Relaxed structures: BiScO3

In BiScO3, every Sc atom was replaced by Al, Ti, Ni or Ru. Each began in the structure of BiScO3, and the atoms and the lattice relaxed within its symmetry.

BiAlO3 (R3m), unstable to distortion according to a learned potential, relaxed in PBEsol (GPAW):
{"group": "R3m", "cell": {"a": 5.37, "c": 6.728}, "sites": [["Al", "3a", 0, 0, 0.9489], ["Bi", "3a", 0, 0, 0.5056], ["O", "9b", 0.0118, 0.5059, 0.4242]]}

BiAlO3 (R3m), held on the lattice of BiScO3, relaxed in PBEsol (GPAW):
{"group": "R3m", "cell": {"a": 5.809, "c": 7.392}, "sites": [["Al", "3a", 0, 0, 0.97], ["Bi", "3a", 0, 0, 0.544], ["O", "9b", 0.008, 0.504, 0.4044]]}
